Relaxed structures: Si2GeSn

Films of Si2GeSn with (11-20) faces were cut to different thicknesses. Hydrogen caps every broken bond. The in-plane lattice was held at the bulk's, and all atoms relaxed.

Si2GeSn (R3m), relaxed in PBE (GPAW):
{"group": "R3m", "cell": {"a": 4.112, "c": 20.335}, "sites": [["Ge", "3a", 0, 0, 0.743], ["Si", "3a", 0, 0, 0.2561], ["Si", "3a", 0, 0, 0.6239], ["Sn", "3a", 0, 0, 0.1271]]}

The (11-20) surface of Si2GeSn (R3m), 4.1 Å film, hydrogen-capped, relaxed in PBE (GPAW):
16
Lattice="7.182 0.0001 0 -2.3547 6.7222 0 0 0 17.8329" pbc="T T F"
H 0.489 4.925 6.414
H 1.787 0.956 6.635
H 4.42 4.743 6.749
H 5.266 1.186 6.754
Sn 1.243 4.238 7.814
Ge 1.085 1.613 7.871
Si 6.002 0.789 8.007
Si 3.685 5.134 8.005
Si 4.863 1.773 9.828
Si 4.825 4.15 9.826
Sn 2.421 0.877 10.019
Ge -0.092 4.974 9.962
H 5.597 1.382 11.084
H 4.088 4.547 11.079
H 0.61 4.317 11.198
H 1.667 1.564 11.419

The (11-20) surface of Si2GeSn (R3m), 6.2 Å film, hydrogen-capped, relaxed in PBE (GPAW):
20
Lattice="7.182 0.0001 0 -2.3547 6.7222 0 0 0 19.8883" pbc="T T F"
H 0.551 4.982 6.382
H 1.709 0.932 6.54
H 5.202 1.152 6.824
H 4.476 4.761 6.823
Ge 1.066 1.615 7.796
Sn 1.267 4.234 7.775
Si 5.986 0.795 8.062
Si 3.71 5.124 8.071
Sn 2.406 0.865 9.944
Si 4.885 1.749 9.944
Si 4.826 4.173 9.944
Ge -0.056 4.959 9.944
Si 5.986 0.795 11.826
Si 3.71 5.124 11.818
Ge 1.066 1.615 12.093
Sn 1.267 4.234 12.114
H 5.202 1.152 13.064
H 4.476 4.761 13.065
H 1.709 0.932 13.348
H 0.551 4.982 13.506

The (11-20) surface of Si2GeSn (R3m), 8.2 Å film, hydrogen-capped, relaxed in PBE (GPAW):
24
Lattice="7.182 0.0001 0 -2.3547 6.7222 0 0 0 21.9437" pbc="T T F"
H 0.599 4.984 6.307
H 1.668 0.915 6.499
H 5.171 1.153 6.891
H 4.501 4.768 6.885
Sn 1.263 4.233 7.724
Ge 1.063 1.616 7.764
Si 5.99 0.798 8.108
Si 3.697 5.123 8.113
Sn 2.422 0.865 9.903
Ge -0.073 4.969 9.881
Si 4.905 1.743 10.007
Si 4.809 4.183 9.999
Si 5.986 0.822 11.945
Si 3.728 5.104 11.936
Sn 1.245 4.226 12.041
Ge 1.104 1.608 12.063
Si 4.875 1.761 13.831
Si 4.813 4.159 13.836
Sn 2.44 0.872 14.22
Ge -0.114 4.977 14.179
H 5.678 1.407 15.058
H 3.994 4.514 15.053
H 0.491 4.276 15.444
H 1.777 1.623 15.637
